Relaxed structures: GeSe

The crystal structure of GeSe at 2 GPa was changed from rocksalt to wurtzite, R3m or Pbcn. The composition was held, and the atoms and the lattice relaxed at 2 GPa within each structure's symmetry.

GeSe (P63mc), at 2 GPa, relaxed in r2SCAN (VASP):
{"group": "P6_3mc", "cell": {"a": 4.687, "c": 5.693}, "sites": [["Ge", "2b", "1/3", "2/3", 0.9626], ["Se", "2b", "1/3", "2/3", 0.4134]]}

GeSe (P63mc), at 2 GPa, relaxed in PBE (VASP):
{"group": "P6_3mc", "cell": {"a": 4.714, "c": 5.725}, "sites": [["Ge", "2b", "1/3", "2/3", 0.9588], ["Se", "2b", "1/3", "2/3", 0.4172]]}

GeSe (R3m), at 2 GPa, relaxed in r2SCAN (VASP):
{"group": "R3m", "cell": {"a": 3.896, "c": 10.174}, "sites": [["Ge", "3a", 0, 0, 0.9937], ["Se", "3a", 0, 0, 0.5273]]}

GeSe (R3m), at 2 GPa, relaxed in PBE (VASP):
{"group": "R3m", "cell": {"a": 3.942, "c": 10.027}, "sites": [["Ge", "3a", 0, 0, 0.0032], ["Se", "3a", 0, 0, 0.4758]]}

GeSe (Ibam), at 2 GPa, relaxed in r2SCAN (VASP):
{"group": "Ibam", "cell": {"a": 8.552, "b": 11.556, "c": 3.76}, "sites": [["Ge", "8j", 0.1329, 0.3484, 0], ["Se", "8j", 0.1709, 0.1275, 0]]}

GeSe (Ibam), at 2 GPa, relaxed in PBE (VASP):
{"group": "Ibam", "cell": {"a": 8.576, "b": 11.479, "c": 3.814}, "sites": [["Ge", "8j", 0.1361, 0.3525, 0], ["Se", "8j", 0.1661, 0.1266, 0]]}
